Computed properties of Tl4SeS3 (Fmm2)

This crystal was modelled from TlSe (I4/mcm) by replacing 75% of the Se by S in an ordered pattern.

We optimised the atoms and lattice with plane-wave r2SCAN in our DFT code, keeping the symmetry. We then ran the hybrid HSE06 (VASP) on the result. For comparison we relaxed it with PBEsol (our DFT code) and the machine-learned potential PET-OMat-S.

Computing times, on virtual CPUs of a shared Intel Xeon (Granite Rapids) server
Method | k-points | One run
r2SCAN (our DFT code) | 5×5×5 | 3.3 min on 1 CPU
r2SCAN (VASP) | 5×5×5 | not given
PBEsol (our DFT code) | 5×5×5 | 1.7 min on 1 CPU
LAK (VASP) | 5×5×5 | not given
HSE06 (VASP) | 3×3×3 | not given
PET-OMat-S | n/a | under 1 s on 1 CPU
One run is the wall time to compute the 8-atom cell from scratch, at fixed geometry with those k-points, plus any analysis of its bands, orbitals and charges, which differs between methods.

Spin-orbit coupling is left out of the properties listed below, though the crystal holds Tl. The formation energy's elemental references include the S8 molecule.

Property | Method and value
Band gap (eV) | r2SCAN gives 0.69, HSE06 gives 1.13, PBEsol gives 0.09
Formation energy (eV/atom) | r2SCAN gives −0.349, PBEsol gives −0.227, PET-OMat-S gives −0.237
Volume per atom (Å³) | r2SCAN gives 27.46, PBEsol gives 25.93, PET-OMat-S gives 28.47
Harmonic-mean electron mass (m_e) | r2SCAN gives 0.290
Harmonic-mean hole mass (m_e) | r2SCAN gives 0.54

In r2SCAN the gap is indirect; the valence edge is mainly S p, Se p and Tl s; the conduction edge is mainly Tl s and S p.

At 0 K, PBEsol finds a vibration that is very soft or unstable. Its r2SCAN energy of mixing from TlSe and TlS in the I4/mcm structure is +3 meV/atom.

The crystal is orthorhombic, Fmm2 (No. 42), with a = 6.947 Å, b = 11.283 Å, c = 11.212 Å. Its sites are S 8c (0, 0.1703, 0.4988), 4a (0, 0, 0.8288); Se 4a (0, 0, 0.1789); Tl 8b (1/4, 1/4, 0.2500), 8d (0.248, 0, 0.4973).